Crystal record: Cs2PtClF5 (I4mm)

Cs2PtClF5 was modelled from Cs2PtF6 (Fm-3m) by replacing 16.7% of the F by Cl in an ordered pattern.

How was it computed?
r2SCAN: meta-GGA DFT (our DFT code), gave the structure
HSEsol: hybrid DFT (VASP), at the r2SCAN geometry
PBEsol: plane-wave DFT (our DFT code), relaxed for itself

Computing times, on virtual CPUs of a shared Intel Xeon (Granite Rapids) server
Method | k-points | One run
r2SCAN (our DFT code) | 5×5×5 | 82 s on 1 CPU
PBEsol (our DFT code) | 5×5×5 | 58 s on 1 CPU
r2SCAN+SOC (our DFT code) | 5×5×5 | 2.7 min on 2 CPUs
HSEsol (VASP) | 3×3×3 | not given
One run is the wall time to compute the 9-atom cell from scratch, at fixed geometry with those k-points, plus any analysis of its bands, orbitals and charges, which differs between methods.

Spin-orbit coupling is left out of the properties listed below, though the crystal holds Pt.

Where are the atoms?
The crystal is tetragonal (I4mm). Its primitive cell in extended XYZ format, in Å:
9
Lattice="0 4.2445 4.8362 4.8362 0 4.8362 4.8362 4.2445 0" pbc="T T T"
Cl 4.836 6.203 4.836
F 4.836 4.287 1.953
F 4.836 4.287 7.72
F 4.836 1.967 4.836
F 7.72 4.287 4.836
F 1.953 4.287 4.836
Cs 7.254 6.438 7.254
Cs 2.418 2.193 2.418
Pt 4.836 0.006 4.836

Pt has 1 Cl at 2.29 and 5 F at 1.95 to 1.96 Å.

What is known of its stability?
At 0 K, r2SCAN finds no imaginary vibration at the zone centre.

What does the calculation predict?
Property | r2SCAN | HSEsol | PBEsol
Band gap (eV) | 2.87 | 4.21 | 2.42
Formation energy (eV/atom) | −2.241 | n/a | −2.043
Volume per atom (Å³) | 22.06 | n/a | 21.86
Mean static permittivity | 6.7 | n/a | n/a
Bulk modulus (GPa) | n/a | n/a | 14
Harmonic-mean electron mass (m_e) | 1.792 | n/a | 1.789

In r2SCAN the gap is direct; the valence edge is mainly Pt d, Cl p and F p; the conduction edge is mainly Pt d and F p. Local-orbital LDA in the program SIESTA disagrees on the volume per atom, giving 18.17 Å³.